Computed properties of SbRuO3 (Pm-3m)

This crystal was modelled from BiRuO3 (R-3m; itself made from BiFeO3 by substitution) by replacing Bi by Sb.

How was it computed?
r2SCAN: meta-GGA DFT (VASP), gave the structure
PBEsol: plane-wave DFT (GPAW), relaxed for itself

Computing times, on virtual CPUs of a shared Intel Xeon server
Method | k-points | One run
r2SCAN (VASP) | 9×9×9 | not given
PBEsol (GPAW) | 9×9×9 | 2.5 min on 2 CPUs
r2SCAN+SOC (VASP) | 9×9×9 | not given
revTPSS (VASP) | 9×9×9 | not given
PBEsol+DMFT (w2dynamics) | 16×16×16 | not given
One run is the wall time to compute the 5-atom cell from scratch, at fixed geometry with those k-points, plus any analysis of its bands, orbitals and charges, which differs between methods. DMFT's k-points and times are for primitive cells, which can have fewer atoms, and one run covers its bands and all the iterations of its loop.

A machine-learned potential finds that this structure, once disturbed, distorts and gains at least 336 meV per atom. In a related crystal, the formation energy, spin moment per atom and reflectance at 589 nm still moved on a denser k-mesh. r2SCAN tends to overstate a metal's moments. r2SCAN often misses the gap of magnetic compounds like this one. Optical values are for the mean permittivity over polarisations, from direct transitions, broadened by 0.1 eV or more, and lack excitons, local fields and phonons. They have a k-mesh of their own (24×24×24), which can leave them a few per cent off. Free electrons have Gaussian fillings of 0.2 eV here, and an assumed damping of 0.1 eV. In tests on known metals, the reflectance of orange or red light was typically 5 points off, but up to 30 in coloured ones such as copper and gold. Where d or f shells are partly filled, semilocal DFT can put their empty levels several eV too low, or make an insulator a metal, and the spectrum is then far off. The spins were started parallel, and another order may lie lower. A review of the runs doubts the spin moment per atom from PBEsol (Elk), as the run may have ended in a false, metastable or unconverged electronic or spin state.

What does the calculation predict?
Formation energy (eV/atom): r2SCAN gives −0.643, PBEsol gives −0.621
Spin moment per atom (μB): r2SCAN gives 0.23, PBEsol gives 0.18
Volume per atom (Å³): r2SCAN gives 12.16, PBEsol gives 11.84
Reflectance at 589 nm (%): r2SCAN gives 55.8, PBEsol gives 56.5

It has no band gap in r2SCAN, and the states at the Fermi level are mainly Ru d. All-electron PBEsol in the program Elk disagrees on the spin moment per atom, giving 0.00 μB. The hybrid HSE06 in the program VASP has no result, as it failed a test of convergence. Dynamical mean-field theory (PBEsol+DMFT in w2dynamics; U = 4.8 eV and J = 0.62 eV on Ru d; a static U of 8 eV on O p and 2 eV on Sb p) describes the paramagnet at 600 K. Such results depend on U and J, and some true Mott insulators stay metals. The paramagnet is a Fermi liquid. It has a mass enhancement of 1.6 and no large unscreened d moment.

What is known of its stability?
At 0 K, BEEF-vdW in the program VASP finds it unstable, with imaginary vibration at the zone centre (down to 272i cm⁻¹).

Where are the atoms?
The crystal is cubic (Pm-3m). Its primitive cell in JSON:
{"lattice_angstrom": [[2.7802, 1.6052, 2.2701], [-2.7802, 1.6052, 2.2701], [0.0, -3.2103, 2.2701]], "species": ["O", "O", "O", "Ru", "Sb"], "fractional": [[0.0, 0.5, 0.5], [0.5, 0.0, 0.5], [0.5, 0.5, 0.0], [0.5, 0.5, 0.5], [0.0, 0.0, 0.0]]}